Relaxed structures: GeTe3S

Sheets with different numbers of (001) layers were taken from layered GeTe3S, stacked as in the bulk. Indices refer to the conventional cell of the ordered crystal (Cm). Each sheet stands free in vacuum, and its atoms and in-plane lattice relaxed.

A sheet of GeTe3S (Cm), 1 layer, relaxed in rev-vdW-DF2 (Quantum ESPRESSO):
10
Lattice="4.0272 0 0 -2.0136 6.3114 0 0 0 21.9144" pbc="T T F"
Te 0 4.616 6.317
Te 2.014 1.085 7.426
Ge 2.014 3.937 8.108
Te 0 0.056 9.482
Te 0 4.447 10.683
S 2.014 1.886 12.185
Ge 2.014 4.12 13.029
Te 0 0.912 13.772
Te 0 3.744 14.992
S 2.014 0.047 15.374

A sheet of GeTe3S (Cm), 2 layers, relaxed in rev-vdW-DF2 (Quantum ESPRESSO):
20
Lattice="4.0143 0 0 -2.0072 6.3222 0 0 0 33.023" pbc="T T F"
Te 0 4.537 6.165
Te 2.007 1.044 7.221
Ge 2.007 3.895 7.976
Te 0 0.063 9.275
Te 0 4.467 10.517
S 2.007 1.888 12.115
Ge 2.007 4.201 12.824
Te 0 0.988 13.726
Te 0 3.863 14.827
S 2.007 0.126 15.386
Te 2.007 2.686 17.653
Te 2.007 5.602 18.541
Ge 0 2.113 19.497
Te 0 4.711 20.613
Te 2.007 2.838 21.962
S 0 0.257 23.423
Ge 0 2.505 24.236
Te 0 5.617 25.011
Te 2.007 2.143 26.231
S 2.007 4.737 26.622
